Relaxed structures: K3SeO4F

In K3SeO4F, every K atom was replaced by Na, Rb, Cs or Tl. Each began in the structure of K3SeO4F, and the atoms and the lattice relaxed within its symmetry.

K3SeO4F (I4/mcm), relaxed in HSE06 (VASP):
{"group": "I4/mcm", "cell": {"a": 7.389, "c": 11.531}, "sites": [["F", "4c", 0, 0, 0], ["K", "4a", 0, 0, 0.25], ["K", "8h", 0.1911, 0.3089, 0.5], ["O", "16l", 0.1266, 0.3734, 0.1655], ["Se", "4b", 0, 0.5, 0.25]]}

K3SeO4F (I4/mcm), relaxed in PBEsol (Quantum ESPRESSO):
{"group": "I4/mcm", "cell": {"a": 7.261, "c": 11.423}, "sites": [["F", "4c", 0, 0, 0], ["K", "4a", 0, 0, 0.25], ["K", "8h", 0.188, 0.312, 0.5], ["O", "16l", 0.1295, 0.3705, 0.1639], ["Se", "4b", 0, 0.5, 0.25]]}

Na3SeO4F (I4/mcm), unstable to distortion according to a learned potential, relaxed in HSE06 (VASP):
{"group": "I4/mcm", "cell": {"a": 6.583, "c": 10.994}, "sites": [["F", "4c", 0, 0, 0], ["Na", "4a", 0, 0, 0.25], ["Na", "8h", 0.1969, 0.3031, 0.5], ["O", "16l", 0.1396, 0.3604, 0.1595], ["Se", "4b", 0, 0.5, 0.25]]}

Na3SeO4F (I4/mcm), unstable to distortion according to a learned potential, relaxed in PBEsol (Quantum ESPRESSO):
{"group": "I4/mcm", "cell": {"a": 6.514, "c": 10.931}, "sites": [["F", "4c", 0, 0, 0], ["Na", "4a", 0, 0, 0.25], ["Na", "8h", 0.1903, 0.3097, 0.5], ["O", "16l", 0.1417, 0.3583, 0.1578], ["Se", "4b", 0, 0.5, 0.25]]}

Rb3SeO4F (I4/mcm), relaxed in PBEsol (Quantum ESPRESSO):
{"group": "I4/mcm", "cell": {"a": 7.617, "c": 11.736}, "sites": [["F", "4c", 0, 0, 0], ["O", "16l", 0.1243, 0.3757, 0.1669], ["Rb", "4a", 0, 0, 0.25], ["Rb", "8h", 0.1891, 0.3109, 0.5], ["Se", "4b", 0, 0.5, 0.25]]}

Rb3SeO4F (I4/mcm), relaxed in r2SCAN (VASP):
{"group": "I4/mcm", "cell": {"a": 7.659, "c": 11.792}, "sites": [["F", "4c", 0, 0, 0], ["O", "16l", 0.1237, 0.3763, 0.1674], ["Rb", "4a", 0, 0, 0.25], ["Rb", "8h", 0.1888, 0.3112, 0.5], ["Se", "4b", 0, 0.5, 0.25]]}

Cs3SeO4F (I4/mcm), relaxed in PBEsol (Quantum ESPRESSO):
{"group": "I4/mcm", "cell": {"a": 8.021, "c": 12.169}, "sites": [["Cs", "4a", 0, 0, 0.25], ["Cs", "8h", 0.1909, 0.3091, 0.5], ["F", "4c", 0, 0, 0], ["O", "16l", 0.1187, 0.3813, 0.1703], ["Se", "4b", 0, 0.5, 0.25]]}

Tl3SeO4F (I4/mcm), unstable to distortion according to a learned potential, relaxed in HSE06 (VASP):
{"group": "I4/mcm", "cell": {"a": 7.701, "c": 11.962}, "sites": [["F", "4c", 0, 0, 0], ["O", "16l", 0.1231, 0.3769, 0.1699], ["Se", "4b", 0, 0.5, 0.25], ["Tl", "4a", 0, 0, 0.25], ["Tl", "8h", 0.2031, 0.2969, 0.5]]}

Tl3SeO4F (I4/mcm), unstable to distortion according to a learned potential, relaxed in PBEsol (Quantum ESPRESSO):
{"group": "I4/mcm", "cell": {"a": 7.472, "c": 11.773}, "sites": [["F", "4c", 0, 0, 0], ["O", "16l", 0.1278, 0.3722, 0.1677], ["Se", "4b", 0, 0.5, 0.25], ["Tl", "4a", 0, 0, 0.25], ["Tl", "8h", 0.1927, 0.3073, 0.5]]}

Rb3SeO4F (I4/mcm), held on the lattice of K3SeO4F, relaxed in HSE06 (VASP):
{"group": "I4/mcm", "cell": {"a": 7.39, "c": 11.532}, "sites": [["F", "4c", 0, 0, 0], ["O", "16l", 0.1269, 0.3731, 0.1666], ["Rb", "4a", 0, 0, 0.25], ["Rb", "8h", 0.1847, 0.3153, 0.5], ["Se", "4b", 0, 0.5, 0.25]]}

Rb3SeO4F (I4/mcm), held on the lattice of K3SeO4F, relaxed in PBEsol (Quantum ESPRESSO):
{"group": "I4/mcm", "cell": {"a": 7.262, "c": 11.423}, "sites": [["F", "4c", 0, 0, 0], ["O", "16l", 0.13, 0.37, 0.1652], ["Rb", "4a", 0, 0, 0.25], ["Rb", "8h", 0.182, 0.318, 0.5], ["Se", "4b", 0, 0.5, 0.25]]}

Rb3SeO4F (I4/mcm), held on the lattice of K3SeO4F, relaxed in r2SCAN (VASP):
{"group": "I4/mcm", "cell": {"a": 7.276, "c": 11.45}, "sites": [["F", "4c", 0, 0, 0], ["O", "16l", 0.1298, 0.3702, 0.1656], ["Rb", "4a", 0, 0, 0.25], ["Rb", "8h", 0.1815, 0.3185, 0.5], ["Se", "4b", 0, 0.5, 0.25]]}
